Ti5WSb2 (P-4m2)

This crystal was derived from Ti5TaSb2 (P-4m2) by replacing Ta by W.

Structure relaxed by PBEsol in our DFT code. Relaxed separately: the hybrid HSE06 (our DFT code), the machine-learned potential PET-OMat-S and r2SCAN (our DFT code).

Computing times, on virtual CPUs of a shared AMD EPYC server
Method | k-points | One run
PBEsol (our DFT code) | 8×8×8 | 64 s on 1 CPU
r2SCAN (our DFT code) | 8×8×8 | 1.7 min on 1 CPU
mBEEF (VASP) | 8×8×8 | not given
HSE06 (our DFT code) | 7×7×7 | 1.7 min on 8 CPUs
PET-OMat-S | n/a | under 1 s on 1 CPU
One run is the wall time to compute the 8-atom cell from scratch, at fixed geometry with those k-points, plus any analysis of its bands, orbitals and charges, which differs between methods.

HSE06 tends to make a metal's bands too wide and its moments too large, so a GGA is often nearer to measurement. The density of states is a broadened average over interpolated bands, and can be 20% or more from the value at the Fermi level itself. A review of the runs doubts the density of states, as the average over energy may be far from the value at the Fermi level itself, and can even change the other way.

Formation energy (eV/atom): PBEsol gives −0.354, HSE06 gives −0.331, PET-OMat-S gives −0.315, r2SCAN gives −0.340
Volume per atom (Å³): PBEsol gives 16.80, HSE06 gives 17.07, PET-OMat-S gives 17.38, r2SCAN gives 17.24
Bulk modulus (GPa): PBEsol gives 151, PET-OMat-S gives 130
Density of states at E_F (states/eV per atom): PBEsol gives 1.46, HSE06 gives 1.00, r2SCAN gives 1.39
Shear modulus (GPa): PBEsol gives 24, PET-OMat-S gives 51
Highest phonon at Γ (cm⁻¹): PBEsol gives 300, PET-OMat-S gives 317

It has no band gap in PBEsol, and the states at the Fermi level are mainly Ti d. It has none in HSE06 either.

At 0 K, PBEsol finds no imaginary vibration in a supercell of 64 atoms.

The crystal is tetragonal (P-4m2). Its primitive cell in POSCAR format:
Ti5WSb2
1.0
5.0967 0 0
0 5.0967 0
0 0 5.175
Ti Sb W
5 2 1
Direct
0 0 0
0.2464 0.5 0.2617
0.5 0.7536 0.7383
0.7536 0.5 0.2617
0.5 0.2464 0.7383
0 0.5 0.7603
0.5 0 0.2397
0 0 0.5